Relaxed structures: W9Ge6Si11Sb

A second Sb atom was put on Si sites at different distances from the first, in Sb-doped W3Ge2Si4. All runs used one cell of 27 atoms, in which the atoms and the lattice relaxed.

W9Ge6Si11Sb (Cm), relaxed in PBE:
{"group": "Cm", "cell": {"a": 8.728, "b": 9.881, "c": 9.897, "beta": 112.18}, "sites": [["Ge", "2a", 0.165, 0.5, 0.5589], ["Ge", "2a", 0.3353, 0, 0.4393], ["Ge", "4b", 0.1612, 0.1722, 0.5494], ["Ge", "4b", 0.3337, 0.3347, 0.4392], ["Sb", "2a", 0.3326, 0, 0.7816], ["Si", "2a", 0.1622, 0.5, 0.2158], ["Si", "2a", 0.1751, 0.5, 0.8924], ["Si", "2a", 0.3344, 0, 0.1124], ["Si", "4b", 0.1607, 0.1724, 0.8949], ["Si", "4b", 0.163, 0.1657, 0.2165], ["Si", "4b", 0.3357, 0.3333, 0.1128], ["Si", "4b", 0.3385, 0.334, 0.7842], ["W", "2a", 0.0004, 0, 0.0006], ["W", "2a", 0.4952, 0.5, 0.6723], ["W", "2a", 0.4983, 0.5, 0.3251], ["W", "4b", 0.0036, 0.3307, 0.0056], ["W", "4b", 0.008, 0.3298, 0.6741], ["W", "4b", 0.4964, 0.1661, 0.3241]]}

W9Ge6Si10Sb2 (Cm), close pair, relaxed in PBE:
{"group": "Cm", "cell": {"a": 8.822, "b": 9.957, "c": 9.962, "beta": 111.97}, "sites": [["Ge", "2a", 0.1649, 0.5, 0.5574], ["Ge", "2a", 0.3344, 0, 0.4388], ["Ge", "4b", 0.1599, 0.1719, 0.5471], ["Ge", "4b", 0.3326, 0.3355, 0.4383], ["Sb", "2a", 0.1786, 0.5, 0.8945], ["Sb", "2a", 0.3255, 0, 0.7791], ["Si", "2a", 0.1598, 0.5, 0.2172], ["Si", "2a", 0.3348, 0, 0.1135], ["Si", "4b", 0.1612, 0.1719, 0.896], ["Si", "4b", 0.1628, 0.1645, 0.2173], ["Si", "4b", 0.3394, 0.3268, 0.1222], ["Si", "4b", 0.3441, 0.328, 0.7783], ["W", "2a", 0.0111, 0, 0.0038], ["W", "2a", 0.4938, 0.5, 0.6714], ["W", "2a", 0.496, 0.5, 0.3236], ["W", "4b", 0.0048, 0.3271, 0.6686], ["W", "4b", 0.4967, 0.1652, 0.3256], ["W", "4b", 0.4991, 0.1725, 0.007]]}

W9Ge6Si10Sb2 (Cm), middle pair, relaxed in PBE:
{"group": "Cm", "cell": {"a": 8.826, "b": 9.952, "c": 9.968, "beta": 111.98}, "sites": [["Ge", "2a", 0.1664, 0.5, 0.5594], ["Ge", "2a", 0.3354, 0, 0.4408], ["Ge", "4b", 0.1623, 0.1709, 0.551], ["Ge", "4b", 0.3352, 0.3345, 0.4417], ["Sb", "2a", 0.3291, 0, 0.1097], ["Sb", "2a", 0.3348, 0, 0.781], ["Si", "2a", 0.1722, 0.5, 0.2184], ["Si", "2a", 0.1751, 0.5, 0.8918], ["Si", "4b", 0.1548, 0.1767, 0.8844], ["Si", "4b", 0.157, 0.1714, 0.2221], ["Si", "4b", 0.3357, 0.3337, 0.1118], ["Si", "4b", 0.3377, 0.3348, 0.7833], ["W", "2a", 0.4916, 0.5, 0.998], ["W", "2a", 0.4976, 0.5, 0.6743], ["W", "2a", 0.4977, 0.5, 0.3251], ["W", "4b", 0.0002, 0.3307, 0.3298], ["W", "4b", 0.0079, 0.3307, 0.6721], ["W", "4b", 0.0092, 0.3277, 0.0044]]}

W9Ge6Si10Sb2 (C2/m), far pair, relaxed in PBE:
{"group": "C2/m", "cell": {"a": 8.822, "b": 9.963, "c": 9.963, "beta": 111.96}, "sites": [["Ge", "4i", 0.1645, 0.5, 0.0604], ["Ge", "8j", 0.1613, 0.171, 0.0503], ["Sb", "4i", 0.1674, 0.5, 0.7188], ["Si", "4i", 0.1756, 0.5, 0.3897], ["Si", "8j", 0.1597, 0.1722, 0.3925], ["Si", "8j", 0.1623, 0.1652, 0.7169], ["W", "2c", 0, 0, 0.5], ["W", "4h", 0, 0.3266, 0.5], ["W", "4i", 0.0055, 0, 0.8272], ["W", "8j", 0.0099, 0.3302, 0.1756]]}
